Relaxed structures: Hf2TiCN2

In Hf2TiCN2, every Ti atom was replaced by V, Nb or Mo. Each began in the structure of Hf2TiCN2, and the atoms and the lattice relaxed within its symmetry.

Hf2TiCN2 (Imm2), relaxed in PBEsol:
{"group": "Imm2", "cell": {"a": 3.146, "b": 4.465, "c": 9.43}, "sites": [["C", "2b", 0, 0.5, 0.339], ["Hf", "2a", 0, 0, 0.335], ["Hf", "2a", 0, 0, 0.6679], ["N", "2b", 0, 0.5, 0.664], ["N", "2b", 0, 0.5, 0.999], ["Ti", "2a", 0, 0, 0.9952]]}

Hf2MoCN2 (Imm2), relaxed in PBEsol:
{"group": "Imm2", "cell": {"a": 3.152, "b": 4.468, "c": 9.518}, "sites": [["C", "2b", 0, 0.5, 0.3335], ["Hf", "2a", 0, 0, 0.3391], ["Hf", "2a", 0, 0, 0.6703], ["Mo", "2a", 0, 0, 0.9841], ["N", "2b", 0, 0.5, 0.0018], ["N", "2b", 0, 0.5, 0.6713]]}

Hf2MoCN2 (Imm2), relaxed in r2SCAN:
{"group": "Imm2", "cell": {"a": 3.174, "b": 4.494, "c": 9.594}, "sites": [["C", "2b", 0, 0.5, 0.3322], ["Hf", "2a", 0, 0, 0.3397], ["Hf", "2a", 0, 0, 0.6709], ["Mo", "2a", 0, 0, 0.9823], ["N", "2b", 0, 0.5, 0.0019], ["N", "2b", 0, 0.5, 0.673]]}

Hf2VCN2 (Imm2), held on the lattice of Hf2TiCN2, relaxed in PBEsol:
{"group": "Imm2", "cell": {"a": 3.146, "b": 4.465, "c": 9.43}, "sites": [["C", "2b", 0, 0.5, 0.3412], ["Hf", "2a", 0, 0, 0.3375], ["Hf", "2a", 0, 0, 0.6694], ["N", "2b", 0, 0.5, 0.6658], ["N", "2b", 0, 0.5, 0.9999], ["V", "2a", 0, 0, 0.9862]]}

Hf2VCN2 (Imm2), held on the lattice of Hf2TiCN2, relaxed in r2SCAN:
{"group": "Imm2", "cell": {"a": 3.166, "b": 4.492, "c": 9.495}, "sites": [["C", "2b", 0, 0.5, 0.3398], ["Hf", "2a", 0, 0, 0.3382], ["Hf", "2a", 0, 0, 0.6697], ["N", "2b", 0, 0.5, 0.6673], ["N", "2b", 0, 0.5, 0.9999], ["V", "2a", 0, 0, 0.985]]}
